Relaxed structures: Cd8S5Te3

In Cd8S5Te3, one S atom in 10 (site 5 of 5) was replaced by N or P. All runs used one cell of 32 atoms, in which the atoms and the lattice relaxed.

Cd8S5Te3 (Cm), relaxed in r2SCAN:
{"group": "Cm", "cell": {"a": 28.448, "b": 4.336, "c": 7.498, "beta": 94.87}, "sites": [["Cd", "2a", 0.0117, 0, 0.006], ["Cd", "2a", 0.1314, 0.5, 0.8954], ["Cd", "2a", 0.1344, 0, 0.3587], ["Cd", "2a", 0.2458, 0, 0.7501], ["Cd", "2a", 0.2506, 0.5, 0.2496], ["Cd", "2a", 0.3629, 0.5, 0.6243], ["Cd", "2a", 0.3652, 0, 0.1172], ["Cd", "2a", 0.499, 0, 0.4981], ["S", "2a", 0.1014, 0, 0.0321], ["S", "2a", 0.2213, 0.5, 0.9119], ["S", "2a", 0.2241, 0, 0.4046], ["S", "2a", 0.336, 0, 0.7792], ["S", "2a", 0.3404, 0.5, 0.2789], ["Te", "2a", 0.0978, 0.5, 0.5339], ["Te", "2a", 0.4624, 0.5, 0.6655], ["Te", "2a", 0.4655, 0, 0.1445]]}

Cd8S5Te3 (Cm), relaxed in r2SCAN+rVV10:
{"group": "Cm", "cell": {"a": 28.294, "b": 4.314, "c": 7.455, "beta": 94.84}, "sites": [["Cd", "2a", 0.0121, 0, 0.0063], ["Cd", "2a", 0.1314, 0.5, 0.8953], ["Cd", "2a", 0.1346, 0, 0.3589], ["Cd", "2a", 0.2455, 0, 0.7501], ["Cd", "2a", 0.2507, 0.5, 0.2497], ["Cd", "2a", 0.3627, 0.5, 0.6244], ["Cd", "2a", 0.3651, 0, 0.1168], ["Cd", "2a", 0.4988, 0, 0.4979], ["S", "2a", 0.1016, 0, 0.0321], ["S", "2a", 0.2214, 0.5, 0.9121], ["S", "2a", 0.2244, 0, 0.4047], ["S", "2a", 0.3358, 0, 0.779], ["S", "2a", 0.3407, 0.5, 0.2788], ["Te", "2a", 0.0977, 0.5, 0.5338], ["Te", "2a", 0.4622, 0.5, 0.6663], ["Te", "2a", 0.4654, 0, 0.1438]]}

N substituting for S (site 5 of 5) in Cd8S5Te3 (Cm), 1 in 10, relaxed in r2SCAN:
32
Lattice="-0.6632 -4.2307 7.3843 0.6653 -4.2191 -7.3775 14.326 2.109 0.0013" pbc="T T T"
Cd 7.983 -2.108 -5.527
N 10.16 -2.111 -5.325
Cd 4.393 -4.206 -4.733
S 6.868 -4.198 -4.387
Te 3.092 -2.111 -3.434
Cd 10.482 -2.114 -3.154
Te 13.364 -2.121 -2.476
Cd 7.295 -4.234 -1.834
S 9.819 -4.185 -1.594
S 9.813 -0.041 -1.601
Cd 3.887 -2.121 -0.759
Cd 3.917 -6.331 -0.749
S 6.431 -6.336 -0.612
S 6.401 -2.114 -0.636
Cd 0.319 -4.226 0.04
Cd 0.374 0 0.07
S 2.835 -4.229 0.246
S 2.879 0.004 0.251
Cd 10.153 -4.521 1.033
Te 13.124 -4.243 1.05
Cd 10.153 0.286 1.029
Te 13.131 0.012 1.054
Cd 7.087 -2.118 1.86
S 9.61 -2.117 2.05
Cd 3.708 -4.242 2.635
S 6.187 -4.253 2.989
Cd -0.325 -6.363 3.653
Cd -0.288 -2.096 3.652
Te 2.467 -2.112 3.945
Cd 9.868 -2.118 4.607
Te 12.779 -2.112 4.926
Cd 6.624 -4.223 5.543

N substituting for S (site 5 of 5) in Cd8S5Te3 (Cm), 1 in 10, relaxed in PBEsol:
32
Lattice="-0.6583 -4.1818 7.3072 0.6585 -4.1775 -7.3047 14.1939 2.0894 0.0018" pbc="T T T"
Cd 7.903 -2.086 -5.473
N 10.069 -2.089 -5.275
Cd 4.349 -4.163 -4.68
S 6.804 -4.154 -4.345
Te 3.047 -2.091 -3.399
Cd 10.395 -2.091 -3.12
Te 13.229 -2.097 -2.435
Cd 7.229 -4.189 -1.82
S 9.733 -4.135 -1.582
S 9.728 -0.044 -1.585
Cd 3.856 -2.097 -0.757
Cd 3.88 -6.263 -0.749
S 6.372 -6.268 -0.61
S 6.347 -2.091 -0.633
Cd 0.329 -4.179 0.049
Cd 0.382 0.001 0.079
S 2.816 -4.183 0.244
S 2.858 0.004 0.251
Cd 10.064 -4.464 1.013
Te 12.992 -4.194 1.023
Te 12.999 0.016 1.03
Cd 10.064 0.28 1.012
Cd 7.023 -2.094 1.84
S 9.529 -2.092 2.025
Cd 3.669 -4.195 2.614
S 6.128 -4.207 2.956
Cd 13.854 -4.205 3.609
Cd -0.304 -2.068 3.609
Te 2.426 -2.087 3.904
Cd 9.785 -2.091 4.558
Te 12.654 -2.084 4.887
Cd 6.564 -4.172 5.482

N substituting for S (site 5 of 5) in Cd8S5Te3 (Cm), 1 in 10, relaxed in r2SCAN+rVV10:
32
Lattice="-0.6594 -4.2061 7.3435 0.662 -4.191 -7.3346 14.2567 2.0948 0.0014" pbc="T T T"
Cd 7.947 -2.094 -5.498
N 10.116 -2.098 -5.295
Cd 4.378 -4.177 -4.703
S 6.843 -4.17 -4.36
Cd 14.585 -0.027 -3.711
Te 3.069 -2.096 -3.414
Cd 10.428 -2.101 -3.134
Te 13.285 -2.109 -2.454
Cd 7.259 -4.207 -1.822
S 9.774 -4.153 -1.581
S 9.768 -0.047 -1.589
Cd 3.869 -2.108 -0.755
Cd 3.898 -6.292 -0.745
S 6.401 -6.297 -0.605
S 6.372 -2.101 -0.63
Cd 0.323 -4.199 0.044
Cd 0.376 0 0.075
S 2.822 -4.203 0.246
S 2.866 0.004 0.252
Cd 10.105 -4.492 1.025
Te 13.05 -4.216 1.039
Te 13.056 0.01 1.043
Cd 10.105 0.28 1.018
Cd 7.063 -2.107 1.85
S 9.577 -2.106 2.037
Cd 3.695 -4.217 2.623
S 6.164 -4.229 2.973
Cd -0.293 -2.082 3.629
Te 2.449 -2.098 3.921
Cd 9.82 -2.107 4.583
Te 12.709 -2.101 4.904
Cd 6.591 -4.2 5.512

P substituting for S (site 5 of 5) in Cd8S5Te3 (Cm), 1 in 10, relaxed in r2SCAN:
32
Lattice="-0.6728 -4.2813 7.4715 0.675 -4.2708 -7.4652 14.4031 2.1342 -0.0097" pbc="T T T"
Cd 7.827 -2.138 -5.605
P 10.309 -2.137 -5.38
Cd 4.328 -4.284 -4.785
S 6.814 -4.282 -4.437
Te 3.109 -2.134 -3.467
Cd 10.628 -2.141 -2.901
Te 13.527 -2.134 -2.45
Cd 7.281 -4.292 -1.875
S 9.832 -4.268 -1.645
S 9.837 -0.012 -1.648
Cd 3.9 -6.43 -0.789
Cd 3.928 -2.124 -0.782
S 6.414 -6.418 -0.667
S 6.454 -2.135 -0.655
Cd 0.463 -4.277 0.048
Cd 0.362 -0.003 0.052
S 2.884 -0.005 0.246
S 2.957 -4.272 0.254
Cd 10.34 -4.342 0.898
Cd 10.337 0.056 0.895
Te 13.303 -4.246 1.044
Te 13.291 -0.038 1.031
Cd 7.071 -2.139 1.879
S 9.616 -2.142 2.078
Cd 3.672 -4.267 2.701
S 6.155 -4.27 3.037
Cd 14.066 -4.299 3.693
Cd 14.032 0.008 3.683
Te 2.398 -2.141 3.997
Cd 9.959 -2.145 4.646
Te 12.837 -2.149 4.97
Cd 6.618 -4.267 5.596

P substituting for S (site 5 of 5) in Cd8S5Te3 (Cm), 1 in 10, relaxed in PBEsol:
32
Lattice="-0.6673 -4.2349 7.3948 0.669 -4.2262 -7.3896 14.2656 2.1124 -0.0107" pbc="T T T"
Cd 7.754 -2.115 -5.548
P 10.219 -2.114 -5.323
Cd 4.285 -4.239 -4.733
S 6.75 -4.234 -4.393
Te 3.064 -2.112 -3.435
Cd 10.537 -2.118 -2.863
Te 13.391 -2.11 -2.41
Cd 7.211 -4.246 -1.858
S 9.739 -4.221 -1.629
S 9.747 -0.012 -1.631
Cd 3.864 -6.364 -0.788
Cd 3.891 -2.098 -0.782
S 6.356 -6.35 -0.659
S 6.395 -2.112 -0.65
Cd 0.477 -4.231 0.055
Cd 0.363 -0.002 0.059
S 2.858 -0.005 0.243
S 2.942 -4.227 0.252
Cd 10.245 -4.29 0.885
Cd 10.242 0.051 0.882
Te 13.165 -4.195 1.016
Te 13.154 -0.042 1.003
Cd 7.002 -2.116 1.86
S 9.527 -2.118 2.057
Cd 3.636 -4.221 2.679
S 6.099 -4.227 3.005
Cd 13.915 -4.255 3.645
Cd 13.881 0.013 3.635
Te 2.359 -2.117 3.954
Cd 9.872 -2.12 4.6
Te 12.712 -2.124 4.927
Cd 6.556 -4.221 5.538

P substituting for S (site 5 of 5) in Cd8S5Te3 (Cm), 1 in 10, relaxed in r2SCAN+rVV10:
32
Lattice="-0.6703 -4.256 7.4323 0.6728 -4.2443 -7.4253 14.3271 2.1207 -0.0121" pbc="T T T"
Cd 7.793 -2.125 -5.576
P 10.267 -2.124 -5.351
Cd 4.307 -4.258 -4.756
S 6.783 -4.254 -4.414
Te 3.084 -2.12 -3.449
Cd 10.571 -2.129 -2.882
Te 13.446 -2.121 -2.429
Cd 7.237 -4.266 -1.866
S 9.778 -4.241 -1.637
S 9.785 -0.014 -1.64
Cd 3.88 -6.394 -0.787
Cd 3.911 -2.108 -0.781
S 6.383 -6.38 -0.66
S 6.426 -2.122 -0.65
Cd 0.476 -4.251 0.05
Cd 0.363 -0.003 0.053
S 2.87 -0.006 0.246
S 2.954 -4.245 0.255
Cd 10.29 -4.312 0.887
Cd 10.285 0.052 0.884
Te 13.226 -4.217 1.027
Te 13.213 -0.043 1.012
Cd 7.039 -2.127 1.869
S 9.573 -2.13 2.066
Cd 3.655 -4.241 2.693
S 6.129 -4.246 3.021
Cd 13.98 -4.277 3.667
Cd 13.942 0.009 3.655
Te 2.373 -2.128 3.975
Cd 9.903 -2.133 4.621
Te 12.76 -2.137 4.946
Cd 6.58 -4.242 5.565
